Relaxed structures: ZrPt3Se8

Hydrostatic pressure was applied to ZrPt3Se8. The atoms and the lattice relaxed at each pressure.

ZrPt3Se8 (P2/m), at 2 GPa, relaxed in PBE+D3(BJ) (VASP):
{"group": "P2/m", "cell": {"a": 6.347, "b": 3.732, "c": 10.411, "beta": 90.62}, "sites": [["Pt", "1a", 0, 0, 0], ["Pt", "1c", 0, 0, 0.5], ["Pt", "1e", 0.5, 0.5, 0], ["Se", "2m", 0.3235, 0, 0.3499], ["Se", "2m", 0.333, 0, 0.8726], ["Se", "2n", 0.1502, 0.5, 0.6417], ["Se", "2n", 0.1658, 0.5, 0.1243], ["Zr", "1h", 0.5, 0.5, 0.5]]}

ZrPt3Se8 (P2/m), at 4 GPa, relaxed in PBE+D3(BJ) (VASP):
{"group": "P2/m", "cell": {"a": 6.317, "b": 3.713, "c": 10.216, "beta": 90.54}, "sites": [["Pt", "1a", 0, 0, 0], ["Pt", "1c", 0, 0, 0.5], ["Pt", "1e", 0.5, 0.5, 0], ["Se", "2m", 0.3249, 0, 0.3472], ["Se", "2m", 0.3334, 0, 0.8696], ["Se", "2n", 0.1508, 0.5, 0.6444], ["Se", "2n", 0.1654, 0.5, 0.1263], ["Zr", "1h", 0.5, 0.5, 0.5]]}

ZrPt3Se8 (P2/m), at 6 GPa, relaxed in PBE+D3(BJ) (VASP):
{"group": "P2/m", "cell": {"a": 6.286, "b": 3.695, "c": 10.076, "beta": 90.49}, "sites": [["Pt", "1a", 0, 0, 0], ["Pt", "1c", 0, 0, 0.5], ["Pt", "1e", 0.5, 0.5, 0], ["Se", "2m", 0.3262, 0, 0.345], ["Se", "2m", 0.3337, 0, 0.8674], ["Se", "2n", 0.1512, 0.5, 0.6465], ["Se", "2n", 0.165, 0.5, 0.1279], ["Zr", "1h", 0.5, 0.5, 0.5]]}
